Relaxed structures: WVS3Se

In WVS3Se, one S atom in 18 (site 1 of 6) was replaced by P, Sb or I. All runs used one cell of 36 atoms, in which the atoms and the lattice relaxed.

WVS3Se (P3m1), spin-polarized, relaxed in r2SCAN+D3(BJ) (our DFT code):
{"group": "P3m1", "cell": {"a": 3.203, "c": 24.734}, "sites": [["S", "1b", "1/3", "2/3", 0.3121], ["S", "1b", "1/3", "2/3", 0.4308], ["S", "1b", "1/3", "2/3", 0.9399], ["S", "1c", "2/3", "1/3", 0.0631], ["S", "1c", "2/3", "1/3", 0.1882], ["S", "1c", "2/3", "1/3", 0.6882], ["Se", "1b", "1/3", "2/3", 0.8154], ["Se", "1c", "2/3", "1/3", 0.557], ["V", "1c", "2/3", "1/3", 0.3714], ["V", "1c", "2/3", "1/3", 0.882], ["W", "1b", "1/3", "2/3", 0.1256], ["W", "1b", "1/3", "2/3", 0.6262]]}

WVS3Se (P3m1), spin-polarized, relaxed in rVV10 (our DFT code):
{"group": "P3m1", "cell": {"a": 3.249, "c": 24.847}, "sites": [["S", "1b", "1/3", "2/3", 0.0594], ["S", "1b", "1/3", "2/3", 0.5691], ["S", "1b", "1/3", "2/3", 0.6884], ["S", "1c", "2/3", "1/3", 0.3115], ["S", "1c", "2/3", "1/3", 0.8109], ["S", "1c", "2/3", "1/3", 0.9373], ["Se", "1b", "1/3", "2/3", 0.1849], ["Se", "1c", "2/3", "1/3", 0.4444], ["V", "1c", "2/3", "1/3", 0.1171], ["V", "1c", "2/3", "1/3", 0.6289], ["W", "1b", "1/3", "2/3", 0.3741], ["W", "1b", "1/3", "2/3", 0.8742]]}

WVS3Se (P3m1), spin-polarized, relaxed in BEEF-vdW (VASP):
{"group": "P3m1", "cell": {"a": 3.23, "c": 26.514}, "sites": [["S", "1b", "1/3", "2/3", 0.3161], ["S", "1b", "1/3", "2/3", 0.4277], ["S", "1b", "1/3", "2/3", 0.9367], ["S", "1c", "2/3", "1/3", 0.0665], ["S", "1c", "2/3", "1/3", 0.1841], ["S", "1c", "2/3", "1/3", 0.6839], ["Se", "1b", "1/3", "2/3", 0.8195], ["Se", "1c", "2/3", "1/3", 0.5601], ["V", "1c", "2/3", "1/3", 0.3719], ["V", "1c", "2/3", "1/3", 0.8827], ["W", "1b", "1/3", "2/3", 0.1253], ["W", "1b", "1/3", "2/3", 0.6255]]}

WVS3Se (P3m1), spin-polarized, relaxed in HSE06+D3(BJ) (our DFT code):
{"group": "P3m1", "cell": {"a": 3.15, "c": 23.846}, "sites": [["S", "1b", "1/3", "2/3", 0.0586], ["S", "1b", "1/3", "2/3", 0.567], ["S", "1b", "1/3", "2/3", 0.6895], ["S", "1c", "2/3", "1/3", 0.3091], ["S", "1c", "2/3", "1/3", 0.8092], ["S", "1c", "2/3", "1/3", 0.9393], ["Se", "1b", "1/3", "2/3", 0.1871], ["Se", "1c", "2/3", "1/3", 0.4454], ["V", "1c", "2/3", "1/3", 0.1185], ["V", "1c", "2/3", "1/3", 0.6283], ["W", "1b", "1/3", "2/3", 0.3737], ["W", "1b", "1/3", "2/3", 0.8742]]}

P substituting for S (site 1 of 6) in WVS3Se (P3m1), 1 in 18, spin-polarized, relaxed in r2SCAN+D3(BJ) (our DFT code):
{"group": "P31m", "cell": {"a": 5.563, "c": 24.539}, "sites": [["P", "1a", 0, 0, 0.3082], ["S", "1a", 0, 0, 0.8126], ["S", "1a", 0, 0, 0.9385], ["S", "2b", "1/3", "2/3", 0.3089], ["S", "2b", "1/3", "2/3", 0.8126], ["S", "2b", "1/3", "2/3", 0.9385], ["S", "3c", 0, 0.6664, 0.0626], ["S", "3c", 0, 0.6667, 0.6875], ["S", "3c", 0, 0.6667, 0.5679], ["Se", "1a", 0, 0, 0.44], ["Se", "2b", "1/3", "2/3", 0.4405], ["Se", "3c", 0, 0.6677, 0.1876], ["V", "1a", 0, 0, 0.1205], ["V", "1a", 0, 0, 0.6278], ["V", "2b", "1/3", "2/3", 0.1207], ["V", "2b", "1/3", "2/3", 0.6277], ["W", "3c", 0, 0.6667, 0.8756], ["W", "3c", 0, 0.6668, 0.3703]]}

P substituting for S (site 1 of 6) in WVS3Se (P3m1), 1 in 18, spin-polarized, relaxed in rVV10 (our DFT code):
{"group": "P31m", "cell": {"a": 5.643, "c": 24.706}, "sites": [["P", "1a", 0, 0, 0.3087], ["S", "1a", 0, 0, 0.8116], ["S", "1a", 0, 0, 0.9386], ["S", "2b", "1/3", "2/3", 0.3093], ["S", "2b", "1/3", "2/3", 0.8116], ["S", "2b", "1/3", "2/3", 0.9386], ["S", "3c", 0, 0.6663, 0.0611], ["S", "3c", 0, 0.6667, 0.6883], ["S", "3c", 0, 0.6667, 0.5683], ["Se", "1a", 0, 0, 0.442], ["Se", "2b", "1/3", "2/3", 0.4425], ["Se", "3c", 0, 0.6677, 0.1869], ["V", "1a", 0, 0, 0.1188], ["V", "1a", 0, 0, 0.6284], ["V", "2b", "1/3", "2/3", 0.1191], ["V", "2b", "1/3", "2/3", 0.6284], ["W", "3c", 0, 0.6667, 0.8752], ["W", "3c", 0, 0.6669, 0.3712]]}

P substituting for S (site 1 of 6) in WVS3Se (P3m1), 1 in 18, spin-polarized, relaxed in BEEF-vdW (VASP):
{"group": "P31m", "cell": {"a": 5.61, "c": 26.105}, "sites": [["P", "1a", 0, 0, 0.3088], ["S", "1a", 0, 0, 0.8171], ["S", "1a", 0, 0, 0.9364], ["S", "2b", "1/3", "2/3", 0.3093], ["S", "2b", "1/3", "2/3", 0.8171], ["S", "2b", "1/3", "2/3", 0.9364], ["S", "3c", 0, 0.6665, 0.0684], ["S", "3c", 0, 0.6667, 0.57], ["S", "3c", 0, 0.6667, 0.6832], ["Se", "1a", 0, 0, 0.434], ["Se", "2b", "1/3", "2/3", 0.4345], ["Se", "3c", 0, 0.6675, 0.1872], ["V", "1a", 0, 0, 0.1231], ["V", "1a", 0, 0, 0.6267], ["V", "2b", "1/3", "2/3", 0.1233], ["V", "2b", "1/3", "2/3", 0.6267], ["W", "3c", 0, 0.6666, 0.3676], ["W", "3c", 0, 0.6667, 0.8768]]}

P substituting for S (site 1 of 6) in WVS3Se (P3m1), 1 in 18, spin-polarized, relaxed in HSE06+D3(BJ) (our DFT code):
{"group": "P31m", "cell": {"a": 5.468, "c": 23.647}, "sites": [["P", "1a", 0, 0, 0.3053], ["S", "1a", 0, 0, 0.8102], ["S", "1a", 0, 0, 0.9411], ["S", "2b", "1/3", "2/3", 0.3064], ["S", "2b", "1/3", "2/3", 0.8102], ["S", "2b", "1/3", "2/3", 0.9411], ["S", "3c", 0, 0.666, 0.061], ["S", "3c", 0, 0.6667, 0.6889], ["S", "3c", 0, 0.6668, 0.5655], ["Se", "1a", 0, 0, 0.4425], ["Se", "2b", "1/3", "2/3", 0.4432], ["Se", "3c", 0, 0.6685, 0.1901], ["V", "1a", 0, 0, 0.1208], ["V", "1a", 0, 0, 0.6272], ["V", "2b", "1/3", "2/3", 0.1213], ["V", "2b", "1/3", "2/3", 0.6272], ["W", "3c", 0, 0.6666, 0.3703], ["W", "3c", 0, 0.6667, 0.8757]]}

Sb substituting for S (site 1 of 6) in WVS3Se (P3m1), 1 in 18, spin-polarized, relaxed in r2SCAN+D3(BJ) (our DFT code):
{"group": "P31m", "cell": {"a": 5.558, "c": 25.051}, "sites": [["S", "1a", 0, 0, 0.0649], ["S", "1a", 0, 0, 0.1883], ["S", "2b", "1/3", "2/3", 0.0649], ["S", "2b", "1/3", "2/3", 0.1883], ["S", "2b", "1/3", "2/3", 0.6821], ["S", "3c", 0, 0.3321, 0.9432], ["S", "3c", 0, 0.333, 0.4279], ["S", "3c", 0, 0.3335, 0.3107], ["Sb", "1a", 0, 0, 0.702], ["Se", "1a", 0, 0, 0.555], ["Se", "2b", "1/3", "2/3", 0.5518], ["Se", "3c", 0, 0.3361, 0.8204], ["V", "1a", 0, 0, 0.3692], ["V", "1a", 0, 0, 0.8852], ["V", "2b", "1/3", "2/3", 0.3693], ["V", "2b", "1/3", "2/3", 0.8866], ["W", "3c", 0, 0.3333, 0.1266], ["W", "3c", 0, 0.3389, 0.6209]]}

Sb substituting for S (site 1 of 6) in WVS3Se (P3m1), 1 in 18, spin-polarized, relaxed in rVV10 (our DFT code):
{"group": "P31m", "cell": {"a": 5.638, "c": 25.2}, "sites": [["S", "1a", 0, 0, 0.8107], ["S", "1a", 0, 0, 0.9352], ["S", "2b", "1/3", "2/3", 0.3185], ["S", "2b", "1/3", "2/3", 0.8107], ["S", "2b", "1/3", "2/3", 0.9352], ["S", "3c", 0, 0.6665, 0.6899], ["S", "3c", 0, 0.667, 0.5724], ["S", "3c", 0, 0.6678, 0.0554], ["Sb", "1a", 0, 0, 0.2972], ["Se", "1a", 0, 0, 0.4473], ["Se", "2b", "1/3", "2/3", 0.4504], ["Se", "3c", 0, 0.6641, 0.179], ["V", "1a", 0, 0, 0.1131], ["V", "1a", 0, 0, 0.6313], ["V", "2b", "1/3", "2/3", 0.1119], ["V", "2b", "1/3", "2/3", 0.6312], ["W", "3c", 0, 0.6621, 0.3802], ["W", "3c", 0, 0.6667, 0.873]]}

Sb substituting for S (site 1 of 6) in WVS3Se (P3m1), 1 in 18, spin-polarized, relaxed in BEEF-vdW (VASP):
{"group": "P31m", "cell": {"a": 5.601, "c": 26.819}, "sites": [["S", "1a", 0, 0, 0.8154], ["S", "1a", 0, 0, 0.9316], ["S", "2b", "1/3", "2/3", 0.3221], ["S", "2b", "1/3", "2/3", 0.8154], ["S", "2b", "1/3", "2/3", 0.9317], ["S", "3c", 0, 0.6666, 0.6854], ["S", "3c", 0, 0.6668, 0.5752], ["S", "3c", 0, 0.6673, 0.06], ["Sb", "1a", 0, 0, 0.3017], ["Se", "1a", 0, 0, 0.4425], ["Se", "2b", "1/3", "2/3", 0.4452], ["Se", "3c", 0, 0.6653, 0.1758], ["V", "1a", 0, 0, 0.1138], ["V", "1a", 0, 0, 0.6304], ["V", "2b", "1/3", "2/3", 0.1132], ["V", "2b", "1/3", "2/3", 0.6303], ["W", "3c", 0, 0.6625, 0.3797], ["W", "3c", 0, 0.6667, 0.8736]]}

Sb substituting for S (site 1 of 6) in WVS3Se (P3m1), 1 in 18, spin-polarized, relaxed in HSE06+D3(BJ) (our DFT code):
{"group": "P31m", "cell": {"a": 5.465, "c": 24.096}, "sites": [["S", "1a", 0, 0, 0.0622], ["S", "1a", 0, 0, 0.1907], ["S", "2b", "1/3", "2/3", 0.0622], ["S", "2b", "1/3", "2/3", 0.1907], ["S", "2b", "1/3", "2/3", 0.6857], ["S", "3c", 0, 0.3319, 0.9441], ["S", "3c", 0, 0.3329, 0.4305], ["S", "3c", 0, 0.3335, 0.3094], ["Sb", "1a", 0, 0, 0.7054], ["Se", "1a", 0, 0, 0.5529], ["Se", "2b", "1/3", "2/3", 0.5497], ["Se", "3c", 0, 0.3375, 0.8171], ["V", "1a", 0, 0, 0.3698], ["V", "1a", 0, 0, 0.8836], ["V", "2b", "1/3", "2/3", 0.37], ["V", "2b", "1/3", "2/3", 0.8857], ["W", "3c", 0, 0.3333, 0.1264], ["W", "3c", 0, 0.3396, 0.6216]]}

I substituting for S (site 1 of 6) in WVS3Se (P3m1), 1 in 18, spin-polarized, relaxed in r2SCAN+D3(BJ) (our DFT code) (doubtful):
{"group": "P31m", "cell": {"a": 5.563, "c": 24.832}, "sites": [["I", "1a", 0, 0, 0.3002], ["S", "1a", 0, 0, 0.8106], ["S", "1a", 0, 0, 0.935], ["S", "2b", "1/3", "2/3", 0.3184], ["S", "2b", "1/3", "2/3", 0.8106], ["S", "2b", "1/3", "2/3", 0.935], ["S", "3c", 0, 0.6665, 0.6872], ["S", "3c", 0, 0.6669, 0.5694], ["S", "3c", 0, 0.6672, 0.0579], ["Se", "1a", 0, 0, 0.4468], ["Se", "2b", "1/3", "2/3", 0.4508], ["Se", "3c", 0, 0.6642, 0.1811], ["V", "1a", 0, 0, 0.1157], ["V", "1a", 0, 0, 0.6286], ["V", "2b", "1/3", "2/3", 0.115], ["V", "2b", "1/3", "2/3", 0.6285], ["W", "3c", 0, 0.6547, 0.3806], ["W", "3c", 0, "2/3", 0.8728]]}

I substituting for S (site 1 of 6) in WVS3Se (P3m1), 1 in 18, spin-polarized, relaxed in rVV10 (our DFT code):
{"group": "P31m", "cell": {"a": 5.647, "c": 24.955}, "sites": [["I", "1a", 0, 0, 0.299], ["S", "1a", 0, 0, 0.8097], ["S", "1a", 0, 0, 0.9353], ["S", "2b", "1/3", "2/3", 0.3184], ["S", "2b", "1/3", "2/3", 0.8097], ["S", "2b", "1/3", "2/3", 0.9353], ["S", "3c", 0, 0.6665, 0.6879], ["S", "3c", 0, 0.6669, 0.5697], ["S", "3c", 0, 0.6674, 0.0568], ["Se", "1a", 0, 0, 0.4485], ["Se", "2b", "1/3", "2/3", 0.4522], ["Se", "3c", 0, 0.664, 0.181], ["V", "1a", 0, 0, 0.1145], ["V", "1a", 0, 0, 0.6292], ["V", "2b", "1/3", "2/3", 0.1137], ["V", "2b", "1/3", "2/3", 0.6291], ["W", "3c", 0, 0.6564, 0.3809], ["W", "3c", 0, 0.6667, 0.8726]]}

I substituting for S (site 1 of 6) in WVS3Se (P3m1), 1 in 18, spin-polarized, relaxed in BEEF-vdW (VASP):
{"group": "P31m", "cell": {"a": 5.611, "c": 26.083}, "sites": [["I", "1a", 0, 0, 0.6965], ["S", "1a", 0, 0, 0.0675], ["S", "1a", 0, 0, 0.1869], ["S", "2b", "1/3", "2/3", 0.0675], ["S", "2b", "1/3", "2/3", 0.1869], ["S", "2b", "1/3", "2/3", 0.6779], ["S", "3c", 0, 0.3331, 0.9364], ["S", "3c", 0, 0.3331, 0.4324], ["S", "3c", 0, 0.3335, 0.3197], ["Se", "1a", 0, 0, 0.5544], ["Se", "2b", "1/3", "2/3", 0.5505], ["Se", "3c", 0, 0.3346, 0.818], ["V", "1a", 0, 0, 0.3758], ["V", "1a", 0, 0, 0.8816], ["V", "2b", "1/3", "2/3", 0.3759], ["V", "2b", "1/3", "2/3", 0.8819], ["W", "3c", 0, 0.3333, 0.1272], ["W", "3c", 0, 0.3453, 0.6183]]}
